Computed properties of BaOsRuO6 (P312)

This crystal was built from SrRu2O6 (P-31m) by replacing 50% of the Ru by Os in an ordered pattern, then replacing Sr by Ba. Relaxed with r2SCAN (VASP) in place of r2SCAN (our DFT code), this cell has proportions that differ by 4%, so its geometry is uncertain.

r2SCAN: meta-GGA DFT (our DFT code), gave the structure
PBEsol+SOC: plane-wave DFT (VASP), at the r2SCAN geometry
MACE-MPA-0: machine-learned potential, relaxed for itself
LAK: meta-GGA DFT (VASP), at the r2SCAN geometry

Computing times, on virtual CPUs of a shared AMD EPYC server
Method | k-points | One run
r2SCAN (our DFT code) | 7×7×6 | 2 min on 1 CPU
r2SCAN (VASP) | 7×7×6 | not given
PBEsol+SOC (VASP) | 7×7×6 | not given
LAK (VASP) | 7×7×6 | not given
TASK (VASP) | 7×7×6 | not given
HSE06 (VASP) | 4×4×3 | not given
MACE-MPA-0 | n/a | under 1 s on 1 CPU
One run is the wall time to compute the 9-atom cell from scratch, at fixed geometry with those k-points, plus any analysis of its bands, orbitals and charges, which differs between methods.

r2SCAN often misses the gap of magnetic compounds like this one. The density of states is a broadened average over interpolated bands, and can be 20% or more from the value at the Fermi level itself. Bulk BaOsRuO6 was computed with parallel spins. At its relaxed geometry under PBEsol, the lower of two antiparallel starts ends within 15 meV per magnetic atom, so the true order is left open. That test may not hold for r2SCAN, which finds much larger moments.

Trigonal, P312 (No. 149), with a = 5.283 Å, c = 5.615 Å
O 6l (0.0028, 0.3857, 0.313)
Ba 1a (0, 0, 0)
Os 1d (1/3, 2/3, 1/2)
Ru 1f (2/3, 1/3, 1/2)

At 0 K, r2SCAN finds no imaginary vibration at the zone centre.

Property | Method and value
Formation energy (eV/atom) | MACE-MPA-0 gives −1.657
Volume per atom (Å³) | MACE-MPA-0 gives 15.73
Bulk modulus (GPa) | MACE-MPA-0 gives 88
Density of states at E_F (states/eV per atom) | PBEsol+SOC gives 0.54, LAK gives 0.55
Highest phonon at Γ (cm⁻¹) | MACE-MPA-0 gives 594

LDA in the program GPAW has no result, as it didn't converge within the allowed steps. The hybrid HSE06 in our DFT code has no result, as its electronic state failed the program's own checks.